Relaxed structures: InAlSb2

A uniaxial stress strained InAlSb2 along [010]. Positive strain is tensile. Indices refer to the conventional cell of the ordered crystal (Cm). On the cubic axes of the simpler crystal in which Al and In aren't told apart, [010] is of the type <110>. The atoms and the rest of the lattice relaxed, so that the only stress is the imposed one.

InAlSb2 (Cm), unstable to distortion according to a learned potential, relaxed in PBEsol (VASP):
{"group": "Cm", "cell": {"a": 22.136, "b": 4.087, "c": 7.078, "beta": 108.49}, "sites": [["Al", "2a", 0.0059, 0.5, 0.5038], ["Al", "2a", 0.1633, 0.5, 0.3298], ["Al", "2a", 0.4961, 0.5, 0.9975], ["In", "2a", 0.1647, 0, 0.8317], ["In", "2a", 0.3298, 0.5, 0.1659], ["In", "2a", 0.3402, 0, 0.6705], ["Sb", "2a", 0.0769, 0.5, 0.9263], ["Sb", "2a", 0.0808, 0, 0.4002], ["Sb", "2a", 0.2419, 0, 0.261], ["Sb", "2a", 0.2473, 0.5, 0.7275], ["Sb", "2a", 0.4245, 0, 0.1005], ["Sb", "2a", 0.4287, 0.5, 0.5853]]}

InAlSb2 (Cm), -1% uniaxial strain along [010], relaxed in PBEsol (VASP):
{"group": "Cm", "cell": {"a": 22.23, "b": 4.048, "c": 7.099, "beta": 108.45}, "sites": [["Al", "2a", 0.0059, 0.5, 0.5083], ["Al", "2a", 0.1632, 0.5, 0.9965], ["Al", "2a", 0.4961, 0.5, 0.9951], ["In", "2a", 0.1646, 0, 0.4971], ["In", "2a", 0.3298, 0.5, 0.494], ["In", "2a", 0.3403, 0, 0.0099], ["Sb", "2a", 0.0767, 0.5, 0.2269], ["Sb", "2a", 0.0809, 0, 0.7612], ["Sb", "2a", 0.2418, 0, 0.2226], ["Sb", "2a", 0.2473, 0.5, 0.7674], ["Sb", "2a", 0.4246, 0, 0.7487], ["Sb", "2a", 0.4287, 0.5, 0.2722]]}

InAlSb2 (Cm), +1% uniaxial strain along [010], relaxed in PBEsol (VASP):
{"group": "Cm", "cell": {"a": 21.983, "b": 4.13, "c": 7.057, "beta": 108.21}, "sites": [["Al", "2a", 0.006, 0.5, 0.5038], ["Al", "2a", 0.1634, 0.5, 0.3296], ["Al", "2a", 0.4959, 0.5, 0.9981], ["In", "2a", 0.1647, 0, 0.8314], ["In", "2a", 0.3298, 0.5, 0.1664], ["In", "2a", 0.3402, 0, 0.6703], ["Sb", "2a", 0.0768, 0.5, 0.9259], ["Sb", "2a", 0.0809, 0, 0.3995], ["Sb", "2a", 0.2419, 0, 0.261], ["Sb", "2a", 0.2473, 0.5, 0.7279], ["Sb", "2a", 0.4243, 0, 0.1008], ["Sb", "2a", 0.4288, 0.5, 0.5854]]}

InAlSb2 (Cm), +2% uniaxial strain along [010], relaxed in PBEsol (VASP):
{"group": "Cm", "cell": {"a": 21.77, "b": 4.171, "c": 7.054, "beta": 108.03}, "sites": [["Al", "2a", 0.006, 0.5, 0.5042], ["Al", "2a", 0.1632, 0.5, 0.3293], ["Al", "2a", 0.4959, 0.5, 0.9983], ["In", "2a", 0.1647, 0, 0.8315], ["In", "2a", 0.33, 0.5, 0.166], ["In", "2a", 0.3401, 0, 0.6704], ["Sb", "2a", 0.0768, 0.5, 0.9259], ["Sb", "2a", 0.0809, 0, 0.4], ["Sb", "2a", 0.2419, 0, 0.2606], ["Sb", "2a", 0.2472, 0.5, 0.7279], ["Sb", "2a", 0.4245, 0, 0.1006], ["Sb", "2a", 0.4288, 0.5, 0.5854]]}

InAlSb2 (Cm), +2% uniaxial strain along [010], other dimensions held, relaxed in PBEsol (VASP):
{"group": "Cm", "cell": {"a": 22.12, "b": 4.171, "c": 7.079, "beta": 108.48}, "sites": [["Al", "2a", 0.0059, 0.5, 0.5032], ["Al", "2a", 0.1634, 0.5, 0.3293], ["Al", "2a", 0.4959, 0.5, 0.999], ["In", "2a", 0.1649, 0, 0.8312], ["In", "2a", 0.3298, 0.5, 0.1671], ["In", "2a", 0.3402, 0, 0.6698], ["Sb", "2a", 0.0767, 0.5, 0.9256], ["Sb", "2a", 0.0809, 0, 0.3997], ["Sb", "2a", 0.2415, 0, 0.2613], ["Sb", "2a", 0.2473, 0.5, 0.728], ["Sb", "2a", 0.4245, 0, 0.1], ["Sb", "2a", 0.4293, 0.5, 0.5859]]}
